Crystal record: TiTa2NbC4 (P2/m)

The starting structure is that of TaC (Fm-3m), with 1/4 of the Ta replaced by Nb and 1/4 of the Ta replaced by Ti in one ordered arrangement.

The geometry is from PBE (VASP, 520 eV cutoff) under symmetry constraints. Values from the machine-learned potential PET-OMAD-S follow a separate relaxation.

Computing times, on virtual CPUs of a shared server
Method | k-points | One run
PBE (VASP) | 7×11×7 | not given
r2SCAN (GPAW) | 7×11×7 | 6.7 min on 8 CPUs
PET-OMAD-S | n/a | under 1 s on 1 CPU
One run is the wall time to compute the 8-atom cell from scratch, at fixed geometry with those k-points, plus any analysis of its bands, orbitals and charges, which differs between methods.

The density of states is a broadened average over interpolated bands, and can be 20% or more from the value at the Fermi level itself. The formation energy's elemental references include diamond-cubic C. The k-mesh alone can make changes of about 3% in the density of states, so its trend here is hardly resolved.

{"space_group": "P2/m (No. 10)", "abc_angstrom": [5.445, 3.146, 5.452], "angles": [90, 109.55, 90], "sites": [["C", "2m", 0.2498, 0, 0.7469], ["C", "2n", 0.2516, 0.5, 0.2533], ["Ti", "1g", 0.5, 0, 0.5], ["Nb", "1e", 0.5, 0.5, 0], ["Ta", "1a", 0, 0, 0], ["Ta", "1f", 0, 0.5, 0.5]]}

At 0 K, PET-OMAD-S finds no imaginary vibration in a supercell of 64 atoms.

Formation energy (eV/atom): PBE gives −0.736, PET-OMAD-S gives −0.778
Bulk modulus (GPa): PBE gives 298, PET-OMAD-S gives 278
Density of states within 0.4 eV of E_F (states/eV per atom): PBE gives 0.32
Shear modulus (GPa): PBE gives 211, PET-OMAD-S gives 155